Relaxed structures: W3O5Se4

In W3O5Se4, every W atom was replaced by Mo or Te. Each began in the structure of W3O5Se4, and the atoms and the lattice relaxed within its symmetry.

W3O5Se4 (Amm2), unstable to distortion according to a learned potential, relaxed in optB88-vdW (SIESTA):
{"group": "Amm2", "cell": {"a": 3.777, "b": 7.597, "c": 18.926}, "sites": [["O", "2a", 0, 0, 0.2892], ["O", "2a", 0, 0, 0.7735], ["O", "2b", 0.5, 0, 0.49], ["O", "4d", 0, 0.1821, 0.5754], ["Se", "4d", 0, 0.214, 0.906], ["Se", "4e", 0.5, 0.2284, 0.1995], ["W", "2a", 0, 0, 0.5194], ["W", "4d", 0, 0.2498, 0.783]]}

Te3O5Se4 (Amm2), held on the lattice of W3O5Se4, relaxed in rev-vdW-DF2 (VASP):
{"group": "Amm2", "cell": {"a": 3.764, "b": 7.577, "c": 18.829}, "sites": [["O", "2a", 0, 0, 0.3155], ["O", "2a", 0, 0, 0.7579], ["O", "2b", 0.5, 0, 0.495], ["O", "4d", 0, 0.1997, 0.5918], ["Se", "4d", 0, 0.1468, 0.9198], ["Se", "4e", 0.5, 0.2335, 0.1693], ["Te", "2a", 0, 0, 0.5313], ["Te", "4d", 0, 0.2418, 0.2693]]}
